Relaxed structures: LuScO2Br2

In LuScO2Br2, every Br atom was replaced by Cl or I. Each began in the structure of LuScO2Br2, and the atoms and the lattice relaxed within its symmetry.

LuScO2I2 (P4mm), held on the lattice of LuScO2Br2, relaxed in PBE+D3(BJ) (VASP):
{"group": "P4mm", "cell": {"a": 3.669, "c": 8.273}, "sites": [["I", "1a", 0, 0, 0.656], ["I", "1b", 0.5, 0.5, 0.3385], ["Lu", "1b", 0.5, 0.5, 0.8717], ["O", "2c", 0, 0.5, 0.005], ["Sc", "1a", 0, 0, 0.1238]]}
